Relaxed structures: GeTiSe3

Hydrostatic pressure was applied to GeTiSe3. The atoms and the lattice relaxed at each pressure.

GeTiSe3 (R-3), spin-polarized, relaxed in r2SCAN+D3(BJ) (VASP):
{"group": "R-3", "cell": {"a": 6.363, "c": 19.418}, "sites": [["Ge", "6c", 0, 0, 0.4392], ["Se", "18f", 0.0012, 0.6354, 0.4141], ["Ti", "6c", 0, 0, 0.1662]]}

GeTiSe3 (R-3), spin-polarized, relaxed in rev-vdW-DF2 (VASP):
{"group": "R-3", "cell": {"a": 6.382, "c": 19.308}, "sites": [["Ge", "6c", 0, 0, 0.4379], ["Se", "18f", 0.0011, 0.3716, 0.413], ["Ti", "6c", 0, 0, 0.1661]]}

GeTiSe3 (R-3), at 1.5 GPa, spin-polarized, relaxed in r2SCAN+D3(BJ) (VASP):
{"group": "R-3", "cell": {"a": 6.32, "c": 18.915}, "sites": [["Ge", "6c", 0, 0, 0.4377], ["Se", "18f", 0.0015, 0.6341, 0.412], ["Ti", "6c", 0, 0, 0.166]]}

GeTiSe3 (R-3), at 1.5 GPa, spin-polarized, relaxed in rev-vdW-DF2 (VASP):
{"group": "R-3", "cell": {"a": 6.34, "c": 18.8}, "sites": [["Ge", "6c", 0, 0, 0.4364], ["Se", "18f", 0.0015, 0.3728, 0.4108], ["Ti", "6c", 0, 0, 0.1659]]}

GeTiSe3 (R-3), at 3 GPa, spin-polarized, relaxed in r2SCAN+D3(BJ) (VASP):
{"group": "R-3", "cell": {"a": 6.283, "c": 18.572}, "sites": [["Ge", "6c", 0, 0, 0.4367], ["Se", "18f", 0.0018, 0.3688, 0.4106], ["Ti", "6c", 0, 0, 0.1659]]}

GeTiSe3 (R-3), at 3 GPa, spin-polarized, relaxed in rev-vdW-DF2 (VASP):
{"group": "R-3", "cell": {"a": 6.302, "c": 18.469}, "sites": [["Ge", "6c", 0, 0, 0.4355], ["Se", "18f", 0.0018, 0.3738, 0.4093], ["Ti", "6c", 0, 0, 0.1658]]}

GeTiSe3 (R-3), at 4.5 GPa, spin-polarized, relaxed in r2SCAN+D3(BJ) (VASP):
{"group": "R-3", "cell": {"a": 6.249, "c": 18.316}, "sites": [["Ge", "6c", 0, 0, 0.4359], ["Se", "18f", 0.0021, 0.6322, 0.4094], ["Ti", "6c", 0, 0, 0.1658]]}

GeTiSe3 (R-3), at 4.5 GPa, spin-polarized, relaxed in rev-vdW-DF2 (VASP):
{"group": "R-3", "cell": {"a": 6.267, "c": 18.218}, "sites": [["Ge", "6c", 0, 0, 0.4348], ["Se", "18f", 0.0021, 0.6273, 0.4081], ["Ti", "6c", 0, 0, 0.1656]]}
